Relaxed structures: Rh3Co5

In Rh3Co5, every Rh atom was replaced by Cu, Ru, Pd or Ir. Each began in the structure of Rh3Co5, and the atoms and the lattice relaxed within its symmetry.

Ru3Co5 (Pmm2), spin-polarized, relaxed in PBEsol (VASP):
{"group": "Pmm2", "cell": {"a": 2.563, "b": 8.087, "c": 4.389}, "sites": [["Co", "1a", 0, 0, 0.1584], ["Co", "1b", 0, 0.5, 0.1627], ["Co", "1c", 0.5, 0, 0.6711], ["Co", "2g", 0, 0.2458, 0.836], ["Ru", "1d", 0.5, 0.5, 0.6783], ["Ru", "2h", 0.5, 0.2478, 0.3287]]}

Cu3Co5 (Pmm2), held on the lattice of Rh3Co5, spin-polarized, relaxed in PBEsol (VASP):
{"group": "Pmm2", "cell": {"a": 2.589, "b": 8.202, "c": 4.414}, "sites": [["Co", "1a", 0, 0, 0.1643], ["Co", "1b", 0, 0.5, 0.1417], ["Co", "1c", 0.5, 0, 0.6737], ["Co", "2g", 0, 0.242, 0.8445], ["Cu", "1d", 0.5, 0.5, 0.654], ["Cu", "2h", 0.5, 0.2491, 0.3387]]}
